Relaxed structures: Y2In

In Y2In, every Y atom was replaced by Gd or Lu. Each began in the structure of Y2In, and the atoms and the lattice relaxed within its symmetry.

Y2In (P63/mmc), relaxed in PBEsol (our DFT code):
{"group": "P6_3/mmc", "cell": {"a": 5.328, "c": 6.65}, "sites": [["In", "2d", "1/3", "2/3", 0.75], ["Y", "2a", 0, 0, 0], ["Y", "2c", "1/3", "2/3", 0.25]]}

Y2In (P63/mmc), relaxed in GAM (VASP):
{"group": "P6_3/mmc", "cell": {"a": 5.463, "c": 6.781}, "sites": [["In", "2d", "1/3", "2/3", 0.75], ["Y", "2a", 0, 0, 0], ["Y", "2c", "1/3", "2/3", 0.25]]}

Gd2In (P63/mmc), spin-polarized, relaxed in HSE06 (our DFT code):
{"group": "P6_3/mmc", "cell": {"a": 5.453, "c": 6.813}, "sites": [["Gd", "2a", 0, 0, 0], ["Gd", "2c", "1/3", "2/3", 0.25], ["In", "2d", "1/3", "2/3", 0.75]]}

Lu2In (P63/mmc), relaxed in PBEsol (our DFT code):
{"group": "P6_3/mmc", "cell": {"a": 5.19, "c": 6.468}, "sites": [["In", "2d", "1/3", "2/3", 0.75], ["Lu", "2a", 0, 0, 0], ["Lu", "2c", "1/3", "2/3", 0.25]]}

Lu2In (P63/mmc), relaxed in GAM (VASP):
{"group": "P6_3/mmc", "cell": {"a": 5.374, "c": 6.692}, "sites": [["In", "2d", "1/3", "2/3", 0.75], ["Lu", "2a", 0, 0, 0], ["Lu", "2c", "1/3", "2/3", 0.25]]}

Lu2In (P63/mmc), held on the lattice of Y2In, relaxed in PBEsol (our DFT code):
{"group": "P6_3/mmc", "cell": {"a": 5.328, "c": 6.65}, "sites": [["In", "2d", "1/3", "2/3", 0.75], ["Lu", "2a", 0, 0, 0], ["Lu", "2c", "1/3", "2/3", 0.25]]}

Lu2In (P63/mmc), held on the lattice of Y2In, relaxed in GAM (VASP):
{"group": "P6_3/mmc", "cell": {"a": 5.463, "c": 6.781}, "sites": [["In", "2d", "1/3", "2/3", 0.75], ["Lu", "2a", 0, 0, 0], ["Lu", "2c", "1/3", "2/3", 0.25]]}

Lu2In (P63/mmc), held on the lattice of Y2In, relaxed in r2SCAN (our DFT code):
{"group": "P6_3/mmc", "cell": {"a": 5.392, "c": 6.775}, "sites": [["In", "2d", "1/3", "2/3", 0.75], ["Lu", "2a", 0, 0, 0], ["Lu", "2c", "1/3", "2/3", 0.25]]}

Lu2In (P63/mmc), held on the lattice of Y2In, relaxed in HSE06 (our DFT code):
{"group": "P6_3/mmc", "cell": {"a": 5.39, "c": 6.813}, "sites": [["In", "2d", "1/3", "2/3", 0.75], ["Lu", "2a", 0, 0, 0], ["Lu", "2c", "1/3", "2/3", 0.25]]}
